Relaxed structures: ZrTa2MoS8

Superlattices of ZrTa2MoS8 and ZrNb2MoS8 were built with (100) interfaces. Each has n planes of Ta and then n of Nb, and n was varied. Indices refer to the conventional cell of the ordered crystal (Cm). Each stands free: its atoms and lattice relaxed, so the two kinds of layer share one in-plane lattice. The two pure crystals are given unstrained, in the same structure.

ZrTa2MoS8 (Cm), relaxed in rev-vdW-DF2 (VASP):
{"group": "Cm", "cell": {"a": 25.082, "b": 3.334, "c": 5.804, "beta": 103.27}, "sites": [["Mo", "2a", 0.3749, 0, 0.711], ["S", "2a", 0.0582, 0, 0.4026], ["S", "2a", 0.0604, 0.5, 0.8831], ["S", "2a", 0.1894, 0.5, 0.0116], ["S", "2a", 0.1918, 0, 0.535], ["S", "2a", 0.312, 0, 0.9765], ["S", "2a", 0.313, 0.5, 0.4846], ["S", "2a", 0.437, 0.5, 0.6086], ["S", "2a", 0.4382, 0, 0.101], ["Ta", "2a", 0.125, 0, 0.7848], ["Ta", "2a", 0.3751, 0.5, 0.2067], ["Zr", "2a", 0.1249, 0.5, 0.2948]]}

ZrTaNbMoS8 (Cm), 1 + 1 superlattice, relaxed in rev-vdW-DF2 (VASP):
{"group": "Cm", "cell": {"a": 25.033, "b": 3.339, "c": 5.794, "beta": 103.24}, "sites": [["Mo", "2a", 0.3749, 0, 0.7096], ["Nb", "2a", 0.1251, 0, 0.7882], ["S", "2a", 0.058, 0, 0.402], ["S", "2a", 0.0604, 0.5, 0.884], ["S", "2a", 0.1895, 0.5, 0.0127], ["S", "2a", 0.192, 0, 0.5346], ["S", "2a", 0.3118, 0, 0.9754], ["S", "2a", 0.3128, 0.5, 0.4834], ["S", "2a", 0.4371, 0.5, 0.6075], ["S", "2a", 0.4383, 0, 0.0998], ["Ta", "2a", 0.3751, 0.5, 0.2053], ["Zr", "2a", 0.1249, 0.5, 0.2975]]}

ZrTaNbMoS8 (Pm), 2 + 2 superlattice, spin-polarized, relaxed in rev-vdW-DF2 (VASP):
{"group": "Pm", "cell": {"a": 5.804, "b": 3.338, "c": 24.362, "beta": 90.09}, "sites": [["Mo", "1a", 0.3358, 0, 0.6252], ["Mo", "1b", 0.8344, 0.5, 0.1249], ["Nb", "1a", 0.6635, 0, 0.8746], ["Nb", "1b", 0.83, 0.5, 0.6249], ["S", "1a", 0.3226, 0, 0.3108], ["S", "1a", 0.3229, 0, 0.44], ["S", "1a", 0.3433, 0, 0.8078], ["S", "1a", 0.3441, 0, 0.9416], ["S", "1a", 0.6604, 0, 0.5619], ["S", "1a", 0.6621, 0, 0.6882], ["S", "1a", 0.6703, 0, 0.1871], ["S", "1a", 0.6706, 0, 0.0627], ["S", "1b", 0.1615, 0.5, 0.0617], ["S", "1b", 0.1631, 0.5, 0.1879], ["S", "1b", 0.1718, 0.5, 0.6871], ["S", "1b", 0.1722, 0.5, 0.5631], ["S", "1b", 0.8241, 0.5, 0.9394], ["S", "1b", 0.8242, 0.5, 0.8102], ["S", "1b", 0.8434, 0.5, 0.3084], ["S", "1b", 0.8444, 0.5, 0.4422], ["Ta", "1a", 0.3307, 0, 0.1247], ["Ta", "1b", 0.1605, 0.5, 0.3754], ["Zr", "1a", 0.6711, 0, 0.3754], ["Zr", "1b", 0.1732, 0.5, 0.8748]]}

ZrNb2MoS8 (Cm), relaxed in rev-vdW-DF2 (VASP):
{"group": "Cm", "cell": {"a": 24.944, "b": 3.342, "c": 5.799, "beta": 103.26}, "sites": [["Mo", "2a", 0.3749, 0, 0.7105], ["Nb", "2a", 0.125, 0, 0.7883], ["Nb", "2a", 0.3752, 0.5, 0.2043], ["S", "2a", 0.0578, 0, 0.4021], ["S", "2a", 0.0601, 0.5, 0.8841], ["S", "2a", 0.1897, 0.5, 0.0128], ["S", "2a", 0.1922, 0, 0.5351], ["S", "2a", 0.3117, 0, 0.9738], ["S", "2a", 0.3128, 0.5, 0.4845], ["S", "2a", 0.4372, 0.5, 0.6085], ["S", "2a", 0.4385, 0, 0.0982], ["Zr", "2a", 0.125, 0.5, 0.2977]]}
